Relaxed structures: KSn2Cl5

In KSn2Cl5, one K atom in 4 was replaced by Rb or Cs. All runs used one cell of 32 atoms, in which the atoms and the lattice relaxed.

KSn2Cl5 (Fmmm), relaxed in r2SCAN:
{"group": "Fmmm", "cell": {"a": 11.358, "b": 11.359, "c": 14.048}, "sites": [["Cl", "8e", 0.25, 0.25, 0], ["Cl", "16m", 0, 0.1703, 0.3652], ["Cl", "16n", 0.1703, 0, 0.1348], ["K", "8f", 0.25, 0.25, 0.25], ["Sn", "8g", 0.1758, 0, 0.5], ["Sn", "8h", 0, 0.1758, 0]]}

KSn2Cl5 (Fmmm), relaxed in r2SCAN+SOC:
{"group": "Fmmm", "cell": {"a": 11.363, "b": 11.365, "c": 14.048}, "sites": [["Cl", "8e", 0.25, 0.25, 0], ["Cl", "16m", 0, 0.1705, 0.3651], ["Cl", "16n", 0.1705, 0, 0.1348], ["K", "8f", 0.25, 0.25, 0.25], ["Sn", "8g", 0.1761, 0, 0.5], ["Sn", "8h", 0, 0.1761, 0]]}

Rb substituting for K in KSn2Cl5 (Fmmm), 1 in 4, relaxed in r2SCAN:
{"group": "C222", "cell": {"a": 11.383, "b": 14.146, "c": 11.385}, "sites": [["Cl", "4g", 0, 0.2474, 0], ["Cl", "4h", 0, 0.2528, 0.5], ["Cl", "8l", 0.0793, 0.3845, 0.7509], ["Cl", "8l", 0.0807, 0.1169, 0.7458], ["Cl", "8l", 0.2458, 0.3835, 0.0807], ["Cl", "8l", 0.2491, 0.1159, 0.4207], ["K", "2b", 0, 0.5, 0], ["K", "2c", 0, 0.5, 0.5], ["K", "2d", 0, 0, 0.5], ["Rb", "2a", 0, 0, 0], ["Sn", "4k", 0.25, 0.25, 0.5742], ["Sn", "4k", 0.25, 0.25, 0.9274], ["Sn", "8l", 0.0735, 0.2507, 0.2514]]}

Rb substituting for K in KSn2Cl5 (Fmmm), 1 in 4, relaxed in PBE:
{"group": "C222", "cell": {"a": 11.494, "b": 14.542, "c": 11.496}, "sites": [["Cl", "4g", 0, 0.246, 0], ["Cl", "4h", 0, 0.2542, 0.5], ["Cl", "8l", 0.0817, 0.3815, 0.7516], ["Cl", "8l", 0.0832, 0.1204, 0.7452], ["Cl", "8l", 0.2452, 0.3803, 0.0831], ["Cl", "8l", 0.2484, 0.1191, 0.4181], ["K", "2b", 0, 0.5, 0], ["K", "2c", 0, 0.5, 0.5], ["K", "2d", 0, 0, 0.5], ["Rb", "2a", 0, 0, 0], ["Sn", "4k", 0.25, 0.25, 0.5739], ["Sn", "4k", 0.25, 0.25, 0.9276], ["Sn", "8l", 0.0732, 0.251, 0.2514]]}

Cs substituting for K in KSn2Cl5 (Fmmm), 1 in 4, relaxed in r2SCAN:
{"group": "C222", "cell": {"a": 11.419, "b": 14.343, "c": 11.418}, "sites": [["Cl", "4g", 0, 0.2467, 0], ["Cl", "4h", 0, 0.2578, 0.5], ["Cl", "8l", 0.0792, 0.3844, 0.7518], ["Cl", "8l", 0.0813, 0.1204, 0.7403], ["Cl", "8l", 0.2414, 0.3811, 0.0821], ["Cl", "8l", 0.2468, 0.1172, 0.4212], ["Cs", "2a", 0, 0, 0], ["K", "2b", 0, 0.5, 0], ["K", "2c", 0, 0.5, 0.5], ["K", "2d", 0, 0, 0.5], ["Sn", "4k", 0.25, 0.25, 0.5741], ["Sn", "4k", 0.25, 0.25, 0.9296], ["Sn", "8l", 0.0724, 0.2525, 0.2534]]}

Cs substituting for K in KSn2Cl5 (Fmmm), 1 in 4, relaxed in PBE:
{"group": "C222", "cell": {"a": 11.524, "b": 14.754, "c": 11.522}, "sites": [["Cl", "4g", 0, 0.2446, 0], ["Cl", "4h", 0, 0.261, 0.5], ["Cl", "8l", 0.082, 0.3818, 0.7533], ["Cl", "8l", 0.0838, 0.1242, 0.7399], ["Cl", "8l", 0.2412, 0.3781, 0.0843], ["Cl", "8l", 0.2448, 0.1206, 0.4181], ["Cs", "2a", 0, 0, 0], ["K", "2b", 0, 0.5, 0], ["K", "2c", 0, 0.5, 0.5], ["K", "2d", 0, 0, 0.5], ["Sn", "4k", 0.25, 0.25, 0.5734], ["Sn", "4k", 0.25, 0.25, 0.9297], ["Sn", "8l", 0.072, 0.2533, 0.253]]}

Cs substituting for K in KSn2Cl5 (Fmmm), 1 in 4, relaxed in r2SCAN+SOC:
{"group": "C222", "cell": {"a": 11.426, "b": 14.337, "c": 11.425}, "sites": [["Cl", "4g", 0, 0.2468, 0], ["Cl", "4h", 0, 0.2576, 0.5], ["Cl", "8l", 0.0791, 0.3844, 0.7517], ["Cl", "8l", 0.0812, 0.1203, 0.7404], ["Cl", "8l", 0.2415, 0.3812, 0.082], ["Cl", "8l", 0.2469, 0.1172, 0.4214], ["Cs", "2a", 0, 0, 0], ["K", "2b", 0, 0.5, 0], ["K", "2c", 0, 0.5, 0.5], ["K", "2d", 0, 0, 0.5], ["Sn", "4k", 0.25, 0.25, 0.5737], ["Sn", "4k", 0.25, 0.25, 0.9301], ["Sn", "8l", 0.072, 0.2525, 0.2534]]}
